Relaxed structures: Bi2CoNiO6

A uniaxial stress strained Bi2CoNiO6 along [001]. Positive strain is tensile. The atoms and the rest of the lattice relaxed, so that the only stress is the imposed one.

Bi2CoNiO6 (P4mm), -2% uniaxial strain along [001], spin-polarized, relaxed in rev-vdW-DF2 (VASP):
{"group": "P4mm", "cell": {"a": 3.728, "c": 8.258}, "sites": [["Bi", "1a", 0, 0, 0.0285], ["Bi", "1a", 0, 0, 0.5263], ["Co", "1b", 0.5, 0.5, 0.3154], ["Ni", "1b", 0.5, 0.5, 0.8063], ["O", "1b", 0.5, 0.5, 0.0936], ["O", "1b", 0.5, 0.5, 0.5691], ["O", "2c", 0, 0.5, 0.3506], ["O", "2c", 0, 0.5, 0.8517]]}

Bi2CoNiO6 (P4mm), -1% uniaxial strain along [001], spin-polarized, relaxed in rev-vdW-DF2 (VASP):
{"group": "P4mm", "cell": {"a": 3.719, "c": 8.342}, "sites": [["Bi", "1a", 0, 0, 0.0277], ["Bi", "1a", 0, 0, 0.5253], ["Co", "1b", 0.5, 0.5, 0.315], ["Ni", "1b", 0.5, 0.5, 0.805], ["O", "1b", 0.5, 0.5, 0.0955], ["O", "1b", 0.5, 0.5, 0.5693], ["O", "2c", 0, 0.5, 0.351], ["O", "2c", 0, 0.5, 0.852]]}

Bi2CoNiO6 (P4mm), +1% uniaxial strain along [001], spin-polarized, relaxed in rev-vdW-DF2 (VASP):
{"group": "P4mm", "cell": {"a": 3.704, "c": 8.51}, "sites": [["Bi", "1a", 0, 0, 0.0259], ["Bi", "1a", 0, 0, 0.5233], ["Co", "1b", 0.5, 0.5, 0.3141], ["Ni", "1b", 0.5, 0.5, 0.803], ["O", "1b", 0.5, 0.5, 0.0989], ["O", "1b", 0.5, 0.5, 0.5703], ["O", "2c", 0, 0.5, 0.3514], ["O", "2c", 0, 0.5, 0.8527]]}

Bi2CoNiO6 (P4mm), +2% uniaxial strain along [001], spin-polarized, relaxed in rev-vdW-DF2 (VASP):
{"group": "P4mm", "cell": {"a": 3.696, "c": 8.595}, "sites": [["Bi", "1a", 0, 0, 0.0251], ["Bi", "1a", 0, 0, 0.5224], ["Co", "1b", 0.5, 0.5, 0.3134], ["Ni", "1b", 0.5, 0.5, 0.8022], ["O", "1b", 0.5, 0.5, 0.1003], ["O", "1b", 0.5, 0.5, 0.571], ["O", "2c", 0, 0.5, 0.3516], ["O", "2c", 0, 0.5, 0.8531]]}

Bi2CoNiO6 (P4mm), +2% uniaxial strain along [001], other dimensions held, spin-polarized, relaxed in rev-vdW-DF2 (VASP):
{"group": "P4mm", "cell": {"a": 3.712, "c": 8.595}, "sites": [["Bi", "1a", 0, 0, 0.0241], ["Bi", "1a", 0, 0, 0.5218], ["Co", "1b", 0.5, 0.5, 0.3137], ["Ni", "1b", 0.5, 0.5, 0.8024], ["O", "1b", 0.5, 0.5, 0.1008], ["O", "1b", 0.5, 0.5, 0.5711], ["O", "2c", 0, 0.5, 0.3519], ["O", "2c", 0, 0.5, 0.8531]]}
